Relaxed structures: Ti3V2C5

Films of Ti3V2C5 with (010) faces were cut to different thicknesses. Each has the bulk's composition, and bare surfaces. The in-plane lattice was held at the bulk's, and all atoms relaxed.

Ti3V2C5 (C2/m), relaxed in r2SCAN+rVV10:
{"group": "C2/m", "cell": {"a": 9.489, "b": 4.242, "c": 6.706, "beta": 134.96}, "sites": [["C", "2d", 0, 0.5, 0.5], ["C", "4i", 0.1035, 0, 0.304], ["C", "4i", 0.1961, 0.5, 0.0991], ["Ti", "2c", 0, 0, 0.5], ["Ti", "4i", 0.1981, 0, 0.0974], ["V", "4i", 0.1006, 0.5, 0.3024]]}

The (010) surface of Ti3V2C5 (C2/m), 4.2 Å film, relaxed in r2SCAN:
20
Lattice="6.7167 0.0009 0 0.0002 6.725 0 0 0 15.1092" pbc="T T F"
C 3.358 0 6.48
C 6.077 1.294 6.476
Ti 4.034 1.983 6.517
C 2.008 2.656 6.477
Ti 0 3.363 6.524
C 4.709 4.069 6.477
Ti 2.683 4.743 6.517
C 0.64 5.432 6.476
V 1.322 0.651 6.662
V 5.395 6.075 6.662
V 2.037 2.712 8.447
V 4.68 4.014 8.447
Ti 3.358 0 8.585
C 1.35 0.707 8.632
Ti 6.041 1.381 8.592
C 3.999 2.07 8.633
C 0 3.363 8.629
C 2.718 4.656 8.633
Ti 0.676 5.345 8.592
C 5.366 6.019 8.632

The (010) surface of Ti3V2C5 (C2/m), 4.2 Å film, relaxed in PBEsol:
20
Lattice="6.6666 0.0002 0 -0.0005 6.6738 0 0 0 15.1092" pbc="T T F"
C 3.333 0 6.476
C 6.031 1.285 6.473
Ti 4.006 1.973 6.526
C 1.992 2.635 6.471
Ti 0 3.337 6.53
C 4.674 4.039 6.471
Ti 2.66 4.701 6.526
C 0.635 5.389 6.473
V 1.317 0.649 6.661
V 5.349 6.025 6.661
V 2.016 2.688 8.448
V 4.65 3.986 8.448
Ti 3.333 0 8.579
C 1.341 0.702 8.638
Ti 5.994 1.365 8.583
C 3.969 2.052 8.637
C 0 3.337 8.633
C 2.697 4.622 8.637
Ti 0.672 5.309 8.583
C 5.326 5.972 8.638

The (010) surface of Ti3V2C5 (C2/m), 4.2 Å film, relaxed in r2SCAN+rVV10:
20
Lattice="6.706 0.0008 0 0.0001 6.7143 0 0 0 15.1092" pbc="T T F"
C 3.353 0 6.479
C 6.067 1.292 6.475
Ti 4.028 1.98 6.517
C 2.005 2.652 6.475
Ti 0 3.357 6.523
C 4.701 4.063 6.475
Ti 2.678 4.735 6.517
C 0.639 5.423 6.475
V 1.32 0.651 6.662
V 5.386 6.064 6.662
V 2.033 2.707 8.448
V 4.674 4.008 8.448
Ti 3.353 0 8.586
C 1.348 0.705 8.634
Ti 6.031 1.378 8.592
C 3.992 2.066 8.634
C 0 3.357 8.63
C 2.714 4.649 8.634
Ti 0.675 5.337 8.592
C 5.358 6.01 8.634

The (010) surface of Ti3V2C5 (C2/m), 6.3 Å film, relaxed in r2SCAN:
30
Lattice="6.7167 0.0009 0 0.0002 6.725 0 0 0 17.2185" pbc="T T F"
C 6.08 1.301 6.449
C 0.637 5.425 6.449
C 3.358 0 6.457
Ti 4.029 2.011 6.539
C 2.008 2.656 6.452
Ti 0 3.363 6.54
C 4.709 4.07 6.452
Ti 2.688 4.715 6.539
V 1.334 0.682 6.662
V 5.383 6.044 6.662
Ti 3.358 0 8.609
C 1.346 0.696 8.609
Ti 6.029 1.365 8.609
C 4.01 2.05 8.609
V 2.019 2.703 8.609
C 0 3.363 8.609
V 4.698 4.023 8.609
C 2.707 4.676 8.609
Ti 0.688 5.36 8.609
C 5.371 6.03 8.609
V 1.334 0.682 10.557
V 5.383 6.044 10.557
Ti 4.029 2.011 10.679
Ti 0 3.363 10.678
Ti 2.688 4.715 10.679
C 3.358 0 10.761
C 6.08 1.301 10.769
C 2.008 2.656 10.767
C 4.709 4.07 10.767
C 0.637 5.425 10.769

The (010) surface of Ti3V2C5 (C2/m), 6.3 Å film, relaxed in PBEsol:
30
Lattice="6.6666 0.0002 0 -0.0005 6.6738 0 0 0 17.2185" pbc="T T F"
C 3.333 0 6.465
C 6.032 1.291 6.457
C 1.993 2.636 6.465
C 4.673 4.038 6.465
C 0.634 5.383 6.457
Ti 4.001 1.996 6.554
Ti 0 3.337 6.555
Ti 2.665 4.678 6.554
V 1.327 0.672 6.669
V 5.339 6.002 6.669
Ti 3.333 0 8.609
C 1.336 0.691 8.609
Ti 5.984 1.353 8.609
C 3.98 2.034 8.609
V 2.001 2.683 8.609
C 0 3.337 8.609
V 4.665 3.991 8.609
C 2.686 4.64 8.609
Ti 0.682 5.321 8.609
C 5.33 5.983 8.609
V 1.327 0.672 10.55
V 5.339 6.002 10.55
Ti 4.001 1.996 10.665
Ti 0 3.337 10.664
Ti 2.665 4.678 10.665
C 3.333 0 10.753
C 6.032 1.291 10.761
C 1.993 2.636 10.754
C 4.673 4.038 10.754
C 0.634 5.383 10.761

The (010) surface of Ti3V2C5 (C2/m), 6.3 Å film, relaxed in r2SCAN+rVV10:
30
Lattice="6.706 0.0008 0 0.0001 6.7143 0 0 0 17.2185" pbc="T T F"
C 6.07 1.299 6.45
C 0.636 5.416 6.45
C 3.353 0 6.458
Ti 4.023 2.008 6.54
C 2.005 2.651 6.453
Ti 0 3.357 6.541
C 4.701 4.064 6.453
Ti 2.683 4.707 6.54
V 1.333 0.681 6.663
V 5.373 6.034 6.663
Ti 3.353 0 8.609
C 1.344 0.695 8.609
Ti 6.019 1.363 8.609
C 4.004 2.047 8.609
V 2.015 2.699 8.609
C 0 3.357 8.609
V 4.691 4.016 8.609
C 2.702 4.668 8.609
Ti 0.687 5.352 8.609
C 5.363 6.02 8.609
V 1.333 0.681 10.556
V 5.373 6.034 10.556
Ti 4.023 2.008 10.679
Ti 0 3.357 10.677
Ti 2.683 4.707 10.679
C 3.353 0 10.761
C 6.07 1.299 10.769
C 2.005 2.651 10.766
C 4.701 4.064 10.766
C 0.636 5.416 10.769

The (010) surface of Ti3V2C5 (C2/m), 8.4 Å film, relaxed in r2SCAN:
40
Lattice="6.7167 0.0009 0 0.0002 6.725 0 0 0 19.3277" pbc="T T F"
C 3.358 0 6.448
C 6.082 1.302 6.442
C 2.008 2.654 6.448
C 4.709 4.071 6.448
C 0.635 5.424 6.442
Ti 4.028 2.008 6.525
Ti 0 3.363 6.527
Ti 2.689 4.717 6.525
V 1.331 0.679 6.654
V 5.386 6.047 6.654
Ti 3.358 0 8.623
C 1.345 0.693 8.588
Ti 6.033 1.35 8.628
C 4.011 2.049 8.575
V 2.009 2.691 8.641
C 0 3.363 8.579
V 4.708 4.034 8.641
C 2.706 4.677 8.575
Ti 0.684 5.375 8.628
C 5.372 6.033 8.588
C 3.358 0 10.749
V 1.349 0.671 10.686
Ti 4.042 2.013 10.7
C 2.013 2.67 10.74
Ti 0 3.363 10.704
C 4.704 4.056 10.74
Ti 2.675 4.712 10.7
V 5.368 6.054 10.686
C 6.064 1.315 10.753
C 0.652 5.411 10.753
V 2.028 2.684 12.674
V 4.689 4.042 12.674
Ti 3.358 0 12.8
Ti 6.047 1.355 12.803
Ti 0.669 5.371 12.803
C 1.35 0.708 12.88
C 3.993 2.062 12.885
C 0 3.363 12.88
C 2.724 4.664 12.885
C 5.367 6.017 12.88

The (010) surface of Ti3V2C5 (C2/m), 8.4 Å film, relaxed in PBEsol:
40
Lattice="6.6666 0.0002 0 -0.0005 6.6738 0 0 0 19.3277" pbc="T T F"
C 3.333 0 6.465
C 6.034 1.292 6.458
Ti 4.001 1.994 6.546
C 1.993 2.635 6.467
Ti 0 3.337 6.548
C 4.673 4.039 6.467
Ti 2.665 4.68 6.546
C 0.632 5.382 6.458
V 1.324 0.67 6.671
V 5.342 6.004 6.671
Ti 3.333 0 8.632
C 1.336 0.688 8.601
Ti 5.988 1.339 8.634
C 3.981 2.034 8.585
V 1.994 2.673 8.646
C 0 3.337 8.587
V 4.672 4.001 8.646
C 2.685 4.64 8.585
Ti 0.678 5.335 8.634
C 5.33 5.986 8.601
C 3.333 0 10.74
V 1.339 0.664 10.682
C 6.019 1.304 10.743
Ti 4.011 1.998 10.693
C 1.997 2.649 10.726
Ti 0 3.337 10.696
C 4.669 4.025 10.726
Ti 2.655 4.676 10.693
C 0.647 5.37 10.743
V 5.327 6.01 10.682
V 2.009 2.667 12.657
V 4.657 4.007 12.657
Ti 3.333 0 12.78
Ti 5.999 1.343 12.781
Ti 0.667 5.331 12.781
C 1.34 0.702 12.861
C 3.966 2.045 12.87
C 0 3.337 12.863
C 2.7 4.629 12.87
C 5.326 5.972 12.861

The (010) surface of Ti3V2C5 (C2/m), 8.4 Å film, relaxed in r2SCAN+rVV10:
40
Lattice="6.706 0.0008 0 0.0001 6.7143 0 0 0 19.3277" pbc="T T F"
C 3.353 0 6.45
C 6.072 1.3 6.444
C 2.005 2.65 6.45
C 4.701 4.065 6.45
C 0.634 5.415 6.444
Ti 4.022 2.005 6.527
Ti 0 3.357 6.529
Ti 2.684 4.71 6.527
V 1.329 0.678 6.656
V 5.377 6.037 6.656
Ti 3.353 0 8.625
C 1.343 0.692 8.59
Ti 6.024 1.348 8.629
C 4.004 2.046 8.576
V 2.006 2.687 8.643
C 0 3.357 8.58
V 4.7 4.028 8.643
C 2.702 4.669 8.576
Ti 0.683 5.367 8.629
C 5.363 6.023 8.59
C 3.353 0 10.748
V 1.347 0.67 10.685
Ti 4.035 2.01 10.698
C 2.01 2.666 10.737
Ti 0 3.357 10.703
C 4.696 4.049 10.737
Ti 2.671 4.705 10.698
V 5.359 6.045 10.685
C 6.055 1.312 10.752
C 0.651 5.403 10.752
V 2.024 2.68 12.672
V 4.682 4.035 12.672
Ti 3.353 0 12.799
Ti 6.037 1.353 12.801
Ti 0.669 5.362 12.801
C 1.348 0.707 12.878
C 3.987 2.058 12.884
C 0 3.357 12.878
C 2.719 4.657 12.884
C 5.358 6.008 12.878
